ScTi2PtN (I4/mcm)

The starting structure is a calculated one, made by putting other elements into a structure from the Materials Project or the Crystallography Open Database and relaxing it with the learned potential PET-OMat.

How was it computed?
Structure relaxed by r2SCAN in our DFT code. Also run on that structure: the hybrid HSE06 (our DFT code). Relaxed separately: PBEsol (our DFT code) and the machine-learned potential PET-OMAD-S.

Computing times, on virtual CPUs of a shared AMD EPYC server
Method | k-points | One run
r2SCAN (our DFT code) | 8×8×8 | 58 s on 1 CPU
r2SCAN (VASP) | 8×8×8 | not given
PBEsol (our DFT code) | 8×8×8 | 46 s on 1 CPU
r2SCAN+SOC (our DFT code) | 8×8×8 | 81 s on 2 CPUs
HSE06 (our DFT code) | 8×8×8 | 98 s on 12 CPUs
HISS (our DFT code) | 8×8×8 | 69 s on 12 CPUs
PET-OMAD-S | n/a | under 1 s on 1 CPU
PBEsol+DMFT (w2dynamics) | 8×8×8 | not given
One run is the wall time to compute the 10-atom cell from scratch, at fixed geometry with those k-points, plus any analysis of its bands, orbitals and charges, which differs between methods. DMFT's k-points and times are for primitive cells, which can have fewer atoms, and one run covers its bands and all the iterations of its loop.

HSE06 tends to make a metal's bands too wide and its moments too large, so a GGA is often nearer to measurement. The density of states is a broadened average over interpolated bands, and can be 20% or more from the value at the Fermi level itself.

Where are the atoms?
data_ScTi2PtN
_symmetry_space_group_name_H-M 'I4/mcm'
_symmetry_Int_Tables_number 140
_cell_length_a 5.728
_cell_length_b 5.728
_cell_length_c 8.8
_cell_angle_alpha 90
_cell_angle_beta 90
_cell_angle_gamma 90
loop_
_atom_site_label
_atom_site_fract_x
_atom_site_fract_y
_atom_site_fract_z
N1 0 0 0
Sc1 0 0 0.25
Ti1 0.3123 0.1877 0
Pt1 0 0.5 0.25

What is known of its stability?
At 0 K, PBEsol finds no imaginary vibration at the zone centre.

What does the calculation predict?
Property | r2SCAN | HSE06 | PBEsol | PET-OMAD-S
Formation energy (eV/atom) | −1.454 | n/a | −1.382 | −1.385
Volume per atom (Å³) | 14.44 | n/a | 14.14 | 14.09
Bulk modulus (GPa) | n/a | n/a | 190 | 176
Density of states at E_F (states/eV per atom) | 0.37 | 0.22 | 0.45 | n/a
Shear modulus (GPa) | n/a | n/a | 96 | 96
Debye temperature from elasticity (K) | n/a | n/a | 470 | 467
Highest phonon at Γ (cm⁻¹) | n/a | n/a | 563 | 569

It has no band gap in r2SCAN, and the states at the Fermi level are mainly Ti d. It has none in HSE06 or HISS either. Dynamical mean-field theory (PBEsol+DMFT in w2dynamics; U = 4.6 eV and J = 0.57 eV on Ti d; a static U of 6 eV on N p) describes the paramagnet at 600 K. Such results depend on U and J, and some true Mott insulators stay metals. The paramagnet is a Fermi liquid. It has a mass enhancement of 1.2 and no large unscreened d moment.